Relaxed structures: Y6RuI10

One point defect at a time was put into Y6RuI10: Ru-on-I antisite (site 2 of 5); Y interstitial; Ar interstitial. The perfect cell has 34 atoms. Its lattice was held, and the atoms relaxed.

Y6RuI10 (P-1), relaxed in r2SCAN:
{"group": "P-1", "cell": {"a": 7.717, "b": 9.599, "c": 9.718, "alpha": 107.04, "beta": 104.75, "gamma": 96.7}, "sites": [["I", "2i", 0.0888, 0.8178, 0.3708], ["I", "2i", 0.2135, 0.6491, 0.7411], ["I", "2i", 0.2566, 0.4603, 0.0861], ["I", "2i", 0.3554, 0.2764, 0.4566], ["I", "2i", 0.4606, 0.0945, 0.8169], ["Ru", "1a", 0, 0, 0], ["Y", "2i", 0.0302, 0.9117, 0.7075], ["Y", "2i", 0.1088, 0.7736, 0.0401], ["Y", "2i", 0.3568, 0.1728, 0.1295]]}

Y6RuI10 (P-1), relaxed in r2SCAN+D3(BJ):
{"group": "P-1", "cell": {"a": 7.63, "b": 9.493, "c": 9.622, "alpha": 107.37, "beta": 105.13, "gamma": 96.82}, "sites": [["I", "2i", 0.0898, 0.8151, 0.3708], ["I", "2i", 0.2066, 0.6418, 0.7348], ["I", "2i", 0.2631, 0.4643, 0.0882], ["I", "2i", 0.3645, 0.2785, 0.4634], ["I", "2i", 0.4578, 0.0954, 0.8145], ["Ru", "1a", 0, 0, 0], ["Y", "2i", 0.0275, 0.91, 0.7047], ["Y", "2i", 0.1087, 0.7706, 0.0385], ["Y", "2i", 0.3619, 0.1747, 0.1323]]}

A neutral Ru-on-I antisite (site 2 of 5) in Y6RuI10 (P-1), 34-atom cell, spin-polarized, relaxed in r2SCAN:
34
Lattice="-5.2326 -9.4034 -0.0568 3.6128 -6.1433 -9.006 6.5876 -3.2433 8.9711" pbc="T T T"
Y 2.617 -7.316 -6.915
I -0.302 -12.251 -6.656
I 5.021 -6.937 -4.941
I 1.38 -8.732 -4.217
I -2.545 -10.678 -3.278
I 1.008 -12.698 -2.837
Y 3.725 -8.164 -2.249
I 5.044 -14.724 -1.78
I 2.406 -5.275 -1.747
Y 0.362 -9.99 -1.587
Y 7.689 -9.926 -1.524
Y 3.352 -12.21 -1.025
I -1.363 -7.371 -1.005
I 6.407 -6.966 -0.886
Y 0.934 -2.36 -0.881
Ru 5.013 -10.397 -0.806
Ru 2.597 -9.465 -0.171
Y 3.946 -16.43 0.633
Y 1.511 -7.094 0.61
I -1.363 -11.457 0.651
I 6.488 -11.625 1.064
Y -3.005 -8.79 1.329
Y 4.861 -8.758 1.357
I 0.092 -4.091 1.531
I 2.559 -13.495 1.641
Y 1.407 -10.564 1.969
I 3.751 -6.062 2.365
I -0.224 -8.117 2.996
I 7.543 -8.084 3.117
I 3.696 -10.054 3.994
I -0.025 -11.951 4.705
I 5.119 -6.467 6.439
Y 2.322 -11.54 6.67
Ru 6.532 -3.239 8.891

A neutral Ru-on-I antisite (site 2 of 5) in Y6RuI10 (P-1), 34-atom cell, spin-polarized, relaxed in PBEsol:
34
Lattice="-5.1173 -9.2088 -0.0381 3.5454 -6.0062 -8.8199 6.4349 -3.1887 8.7859" pbc="T T T"
Y 2.56 -7.154 -6.754
I -0.255 -11.945 -6.489
I 4.957 -6.797 -4.835
I 1.317 -8.558 -4.155
I -2.457 -10.46 -3.229
I 0.923 -12.468 -2.803
Y 3.634 -7.985 -2.229
I 4.998 -14.399 -1.706
I 2.365 -5.139 -1.731
Y 0.32 -9.784 -1.546
Y 7.51 -9.727 -1.516
Y 3.211 -12.036 -0.979
I -1.319 -7.178 -0.987
I 6.259 -6.805 -0.882
Y 0.937 -2.328 -0.875
Ru 4.903 -10.222 -0.832
Ru 2.546 -9.282 -0.161
Y 1.476 -6.916 0.618
Y 3.848 -16.053 0.655
I -1.342 -11.256 0.657
I 6.318 -11.413 1.054
Y -2.897 -8.594 1.321
Y 4.787 -8.594 1.339
I 0.085 -4.027 1.512
I 2.505 -13.251 1.695
Y 1.356 -10.356 1.974
I 3.717 -5.905 2.32
I -0.223 -7.924 2.989
I 7.386 -7.909 3.107
I 3.63 -9.829 3.954
I -0.045 -11.703 4.6
I 4.994 -6.376 6.282
Y 2.29 -11.3 6.527
Ru 6.382 -3.176 8.703

A neutral Ru-on-I antisite (site 2 of 5) in Y6RuI10 (P-1), 34-atom cell, spin-polarized, relaxed in r2SCAN+D3(BJ):
34
Lattice="-5.1412 -9.2765 -0.0045 3.6151 -6.0476 -8.8609 6.5033 -3.2658 8.8408" pbc="T T T"
Y 2.624 -7.204 -6.776
I -0.192 -12.022 -6.498
I 5.036 -6.848 -4.834
I 1.354 -8.638 -4.152
I -2.485 -10.563 -3.236
I 0.977 -12.593 -2.769
Y 3.709 -8.084 -2.219
I 5.062 -14.552 -1.732
I 2.409 -5.205 -1.73
Y 0.355 -9.883 -1.531
Y 7.62 -9.851 -1.514
Y 3.319 -12.113 -0.985
I -1.31 -7.242 -0.964
I 6.365 -6.881 -0.874
Y 0.932 -2.358 -0.872
Ru 4.989 -10.315 -0.797
Ru 2.592 -9.366 -0.133
Y 1.524 -6.99 0.648
Y 3.967 -16.232 0.693
I -1.326 -11.349 0.707
I 6.431 -11.541 1.08
Y -2.914 -8.661 1.369
Y 4.86 -8.663 1.369
I 0.097 -4.069 1.556
I 2.575 -13.361 1.702
Y 1.421 -10.448 2.012
I 3.771 -5.964 2.38
I -0.172 -7.997 3.058
I 7.505 -7.997 3.144
I 3.731 -9.951 4.001
I -0.022 -11.852 4.648
I 5.041 -6.494 6.331
Y 2.331 -11.446 6.595
Ru 6.451 -3.26 8.758

A neutral Y interstitial in Y6RuI10 (P-1), 34-atom cell, relaxed in r2SCAN:
35
Lattice="-5.2326 -9.4034 -0.0568 3.6128 -6.1433 -9.006 6.5876 -3.2433 8.9711" pbc="T T T"
Ru 3.522 -6.151 -8.891
Y 2.546 -7.338 -6.742
I -0.413 -12.156 -6.494
I 4.819 -6.781 -4.702
I 1.155 -8.652 -4.096
I -2.669 -10.774 -3.289
I 5.183 -10.629 -3.076
I 1.135 -12.739 -2.375
Y 3.472 -8.187 -2.016
I 4.799 -14.655 -1.605
I 2.404 -5.215 -1.506
Y 0.293 -9.98 -1.434
Y 7.902 -10.005 -1.33
I -1.469 -7.38 -0.835
Y 3.49 -11.696 -0.715
I 6.281 -7.31 -0.706
Y 0.952 -2.361 -0.611
Ru 2.427 -9.324 0.082
Y 3.885 -16.442 0.769
I -1.442 -11.402 0.835
Y 1.326 -6.961 0.817
I 6.251 -11.416 0.994
Y -3.147 -8.762 1.518
Y 4.59 -8.739 1.588
I -0.037 -4.129 1.748
I 2.383 -13.493 1.796
Y 1.343 -10.422 2.158
I 3.863 -5.894 2.718
I -0.36 -8.032 3.215
I 7.38 -7.976 3.374
I 3.637 -10.061 4.254
Y 6.358 -5.178 4.496
I -0.166 -11.831 4.789
I 5.071 -6.792 6.69
Y 2.276 -11.465 6.89

A neutral Y interstitial in Y6RuI10 (P-1), 34-atom cell, relaxed in PBEsol:
35
Lattice="-5.1173 -9.2088 -0.0381 3.5454 -6.0062 -8.8199 6.4349 -3.1887 8.7859" pbc="T T T"
Ru 3.461 -6.004 -8.706
Y 2.481 -7.169 -6.584
I -0.369 -11.851 -6.33
I 4.75 -6.625 -4.591
I 1.096 -8.48 -4.027
I -2.548 -10.535 -3.201
I 5.069 -10.432 -3.065
I 1.084 -12.523 -2.306
Y 3.413 -8.012 -2.036
I 4.71 -14.343 -1.591
I 2.372 -5.096 -1.498
Y 0.247 -9.794 -1.382
Y 7.705 -9.817 -1.352
I -1.418 -7.193 -0.791
Y 3.416 -11.482 -0.691
I 6.146 -7.135 -0.708
Y 0.948 -2.34 -0.623
Ru 2.366 -9.152 0.096
Y 3.785 -16.06 0.786
Y 1.308 -6.817 0.816
I -1.425 -11.207 0.879
I 6.113 -11.202 0.96
Y -3.035 -8.558 1.522
Y 4.509 -8.558 1.554
I -0.059 -4.052 1.724
I 2.36 -13.229 1.77
Y 1.288 -10.255 2.221
I 3.755 -5.75 2.64
I -0.361 -7.844 3.209
I 7.203 -7.839 3.317
I 3.612 -9.865 4.201
Y 6.21 -5.044 4.407
I -0.219 -11.537 4.738
I 4.942 -6.695 6.559
Y 2.242 -11.246 6.725

A neutral Y interstitial in Y6RuI10 (P-1), 34-atom cell, relaxed in r2SCAN+D3(BJ):
35
Lattice="-5.1412 -9.2765 -0.0045 3.6151 -6.0476 -8.8609 6.5033 -3.2658 8.8408" pbc="T T T"
Ru 3.528 -6.048 -8.744
Y 2.546 -7.227 -6.608
I -0.303 -11.93 -6.327
I 4.826 -6.681 -4.593
I 1.133 -8.555 -4.03
I -2.544 -10.632 -3.197
I 5.14 -10.543 -3.07
I 1.116 -12.648 -2.315
Y 3.462 -8.109 -1.992
I 4.809 -14.485 -1.566
I 2.399 -5.153 -1.5
Y 0.28 -9.89 -1.385
Y 7.829 -9.923 -1.316
I -1.409 -7.255 -0.78
Y 3.478 -11.604 -0.692
I 6.243 -7.216 -0.698
Y 0.949 -2.359 -0.608
Ru 2.426 -9.237 0.109
Y 3.903 -16.232 0.831
Y 1.342 -6.872 0.844
I -1.402 -11.301 0.909
I 6.209 -11.344 0.998
Y 4.598 -8.657 1.59
Y -3.053 -8.632 1.563
I 2.411 -13.353 1.823
I -0.037 -4.092 1.767
Y 1.356 -10.32 2.195
I 3.828 -5.824 2.678
I -0.303 -7.917 3.269
I 7.338 -7.924 3.376
I 3.676 -9.978 4.242
Y 6.287 -5.139 4.47
I -0.175 -11.675 4.774
I 4.979 -6.803 6.608
Y 2.29 -11.372 6.818

A neutral Ar interstitial in Y6RuI10 (P-1), 34-atom cell, relaxed in r2SCAN:
{"group": "P-1", "cell": {"a": 10.761, "b": 11.485, "c": 11.593, "alpha": 73.83, "beta": 87.94, "gamma": 71.42}, "sites": [["Ar", "1d", 0.5, 0, 0], ["I", "2i", 0.0608, 0.8582, 0.6805], ["I", "2i", 0.0924, 0.723, 0.3704], ["I", "2i", 0.1552, 0.5877, 0.0593], ["I", "2i", 0.1808, 0.4526, 0.7358], ["I", "2i", 0.2274, 0.3102, 0.4177], ["I", "2i", 0.235, 0.2114, 0.097], ["I", "2i", 0.2991, 0.0593, 0.7471], ["I", "2i", 0.3494, 0.9122, 0.4345], ["I", "2i", 0.4011, 0.7584, 0.1391], ["I", "2i", 0.4432, 0.6527, 0.8115], ["Ru", "1a", 0, 0, 0], ["Ru", "1h", 0.5, 0.5, 0.5], ["Y", "2i", 0.0828, 0.2084, 0.8823], ["Y", "2i", 0.1547, 0.9727, 0.2001], ["Y", "2i", 0.1878, 0.8538, 0.9194], ["Y", "2i", 0.3131, 0.6492, 0.578], ["Y", "2i", 0.3409, 0.5205, 0.3035], ["Y", "2i", 0.4121, 0.2962, 0.6201]]}

A neutral Ar interstitial in Y6RuI10 (P-1), 34-atom cell, relaxed in PBEsol:
{"group": "P-1", "cell": {"a": 10.535, "b": 11.244, "c": 11.348, "alpha": 73.83, "beta": 88.13, "gamma": 71.54}, "sites": [["Ar", "1d", 0.5, 0, 0], ["I", "2i", 0.0599, 0.8577, 0.6769], ["I", "2i", 0.0892, 0.7236, 0.3705], ["I", "2i", 0.1556, 0.5844, 0.0588], ["I", "2i", 0.1785, 0.4539, 0.7382], ["I", "2i", 0.2218, 0.3094, 0.4183], ["I", "2i", 0.2345, 0.2144, 0.0995], ["I", "2i", 0.2995, 0.058, 0.7428], ["I", "2i", 0.349, 0.9158, 0.4349], ["I", "2i", 0.4038, 0.7557, 0.1398], ["I", "2i", 0.4444, 0.6539, 0.8141], ["Ru", "1a", 0, 0, 0], ["Ru", "1h", 0.5, 0.5, 0.5], ["Y", "2i", 0.084, 0.2092, 0.8815], ["Y", "2i", 0.1564, 0.9712, 0.201], ["Y", "2i", 0.1918, 0.8497, 0.9175], ["Y", "2i", 0.3092, 0.6534, 0.5793], ["Y", "2i", 0.3387, 0.5199, 0.3036], ["Y", "2i", 0.411, 0.2948, 0.6214]]}

A neutral Ar interstitial in Y6RuI10 (P-1), 34-atom cell, relaxed in r2SCAN+D3(BJ):
{"group": "P-1", "cell": {"a": 10.606, "b": 11.321, "c": 11.451, "alpha": 74.3, "beta": 88.5, "gamma": 71.77}, "sites": [["Ar", "1d", 0.5, 0, 0], ["I", "2i", 0.0579, 0.8583, 0.6763], ["I", "2i", 0.0899, 0.7235, 0.3704], ["I", "2i", 0.1521, 0.5854, 0.0556], ["I", "2i", 0.1788, 0.4545, 0.7375], ["I", "2i", 0.2193, 0.3107, 0.4164], ["I", "2i", 0.2404, 0.2121, 0.1004], ["I", "2i", 0.3005, 0.0573, 0.7447], ["I", "2i", 0.3527, 0.9154, 0.4379], ["I", "2i", 0.4044, 0.7559, 0.1393], ["I", "2i", 0.4459, 0.6532, 0.8158], ["Ru", "1a", 0, 0, 0], ["Ru", "1h", 0.5, 0.5, 0.5], ["Y", "2i", 0.0856, 0.2088, 0.883], ["Y", "2i", 0.1581, 0.9719, 0.2021], ["Y", "2i", 0.1885, 0.8518, 0.9183], ["Y", "2i", 0.3125, 0.6516, 0.5791], ["Y", "2i", 0.3377, 0.5197, 0.3021], ["Y", "2i", 0.4097, 0.2956, 0.6195]]}
